Relaxed structures: IrCoNi2Al4

One point defect at a time was put into IrCoNi2Al4: Al vacancy (site 1 of 2); Ni vacancy (14-fold site); Al-on-Ir antisite. The perfect cell has 32 atoms. Its lattice was held, and the atoms relaxed.

A neutral Al vacancy (site 1 of 2) in IrCoNi2Al4 (I4mm), 32-atom cell, relaxed in r2SCAN:
31
Lattice="-4.0025 4.0025 0 -4.0025 -4.0025 0 4.0025 0 12.1359" pbc="T T T"
Co -5.991 -2.001 0.001
Co -2.014 -2.001 0.001
Al -6.004 0 1.448
Al -2.001 0 1.448
Al -4.003 2.001 1.437
Al -4.003 -2.001 1.459
Ir -1.993 -2.001 3.027
Ir -2.01 2.001 3.027
Ni -4.003 0.004 3.133
Ni 0 -0.004 3.133
Al -4.003 -2.001 4.659
Al -6.004 0 4.656
Al -2.001 0 4.656
Al -4.003 2.001 4.688
Ni -2.019 -2.001 6.098
Co -4.003 -0.018 6.113
Co 0 0.018 6.113
Ni -1.984 2.001 6.098
Al 0 -2.001 7.541
Al -2.001 0 7.532
Al 2.001 0 7.532
Ni -2.033 -2.001 9.068
Ir -4.003 -0.031 9.057
Ir 0 0.031 9.057
Ni -1.97 2.001 9.068
Al 0 -2.001 10.571
Al -2.001 0 10.636
Al 2.001 0 10.636
Al 0 2.001 10.647
Ni -4.003 0.011 12.06
Ni 0 -0.011 12.06

A neutral Al vacancy (site 1 of 2) in IrCoNi2Al4 (I4mm), 32-atom cell, relaxed in PBEsol:
31
Lattice="-4.0125 4.0125 0 -4.0125 -4.0125 0 4.0125 0 12.0517" pbc="T T T"
Co -6.005 -2.006 0.003
Co -2.02 -2.006 0.003
Al -4.012 -2.006 1.448
Al -6.019 0 1.437
Al -2.006 0 1.437
Al -4.012 2.006 1.425
Ir -1.997 -2.006 3.009
Ir -2.015 2.006 3.009
Ni -4.012 0.005 3.105
Ni 0 -0.005 3.105
Al -4.012 -2.006 4.627
Al -6.019 0 4.623
Al -2.006 0 4.623
Al -4.012 2.006 4.659
Ni -2.032 -2.006 6.058
Co -4.012 -0.021 6.072
Co 0 0.021 6.072
Ni -1.981 2.006 6.058
Al 0 -2.006 7.487
Al -2.006 0 7.477
Al 2.006 0 7.477
Ni -2.041 -2.006 9.001
Ir -4.012 -0.037 8.992
Ir 0 0.037 8.992
Ni -1.972 2.006 9.001
Al 0 -2.006 10.497
Al -2.006 0 10.565
Al 2.006 0 10.565
Al 0 2.006 10.579
Ni -4.012 0.012 11.98
Ni 0 -0.012 11.98

A neutral Ni vacancy (14-fold site) in IrCoNi2Al4 (I4mm), 32-atom cell, spin-polarized, relaxed in r2SCAN:
{"group": "I4mm", "cell": {"a": 5.66, "c": 24.272}, "sites": [["Al", "8c", 0.2439, 0.2439, 0.9386], ["Al", "8c", 0.2478, 0.2478, 0.8109], ["Al", "8c", 0.2488, 0.2488, 0.1904], ["Al", "8c", 0.249, 0.249, 0.5594], ["Co", "2a", 0, 0, 0.0023], ["Co", "2a", 0, 0, 0.4996], ["Co", "4b", 0, 0.5, 0.2518], ["Ir", "2a", 0, 0, 0.1236], ["Ir", "2a", 0, 0, 0.6247], ["Ir", "4b", 0, 0.5, 0.3742], ["Ni", "2a", 0, 0, 0.2497], ["Ni", "2a", 0, 0, 0.3773], ["Ni", "2a", 0, 0, 0.7477], ["Ni", "4b", 0, 0.5, 0.1272], ["Ni", "4b", 0, 0.5, 0.4972]]}

A neutral Ni vacancy (14-fold site) in IrCoNi2Al4 (I4mm), 32-atom cell, spin-polarized, relaxed in PBEsol:
{"group": "I4mm", "cell": {"a": 5.674, "c": 24.103}, "sites": [["Al", "8c", 0.2451, 0.2451, 0.9386], ["Al", "8c", 0.2487, 0.2487, 0.8107], ["Al", "8c", 0.2489, 0.2489, 0.5592], ["Al", "8c", 0.2489, 0.2489, 0.1907], ["Co", "2a", 0, 0, 0.0024], ["Co", "2a", 0, 0, 0.5003], ["Co", "4b", 0, 0.5, 0.2525], ["Ir", "2a", 0, 0, 0.1237], ["Ir", "2a", 0, 0, 0.6247], ["Ir", "4b", 0, 0.5, 0.3738], ["Ni", "2a", 0, 0, 0.2489], ["Ni", "2a", 0, 0, 0.3778], ["Ni", "2a", 0, 0, 0.7475], ["Ni", "4b", 0, 0.5, 0.1277], ["Ni", "4b", 0, 0.5, 0.4963]]}

A neutral Al-on-Ir antisite in IrCoNi2Al4 (I4mm), 32-atom cell, relaxed in r2SCAN:
{"group": "I4mm", "cell": {"a": 5.66, "c": 24.272}, "sites": [["Al", "2a", 0, 0, 0.3736], ["Al", "8c", 0.244, 0.244, 0.9424], ["Al", "8c", 0.2441, 0.2441, 0.8072], ["Al", "8c", 0.2471, 0.2471, 0.1895], ["Al", "8c", 0.2474, 0.2474, 0.56], ["Co", "2a", 0, 0, 0.2551], ["Co", "2a", 0, 0, 0.7475], ["Co", "4b", 0, 0.5, 0.0019], ["Ir", "2a", 0, 0, 0.8732], ["Ir", "4b", 0, 0.5, 0.1236], ["Ni", "2a", 0, 0, 0.0022], ["Ni", "2a", 0, 0, 0.1256], ["Ni", "2a", 0, 0, 0.4969], ["Ni", "2a", 0, 0, 0.6283], ["Ni", "4b", 0, 0.5, 0.2464], ["Ni", "4b", 0, 0.5, 0.3787]]}

A neutral Al-on-Ir antisite in IrCoNi2Al4 (I4mm), 32-atom cell, relaxed in PBEsol:
{"group": "I4mm", "cell": {"a": 5.674, "c": 24.103}, "sites": [["Al", "2a", 0, 0, 0.3733], ["Al", "8c", 0.2435, 0.2435, 0.8071], ["Al", "8c", 0.2441, 0.2441, 0.9425], ["Al", "8c", 0.2468, 0.2468, 0.1894], ["Al", "8c", 0.2473, 0.2473, 0.5602], ["Co", "2a", 0, 0, 0.2554], ["Co", "2a", 0, 0, 0.7471], ["Co", "4b", 0, 0.5, 0.0019], ["Ir", "2a", 0, 0, 0.8735], ["Ir", "4b", 0, 0.5, 0.1237], ["Ni", "2a", 0, 0, 0.0024], ["Ni", "2a", 0, 0, 0.1254], ["Ni", "2a", 0, 0, 0.4969], ["Ni", "2a", 0, 0, 0.6282], ["Ni", "4b", 0, 0.5, 0.2464], ["Ni", "4b", 0, 0.5, 0.3785]]}
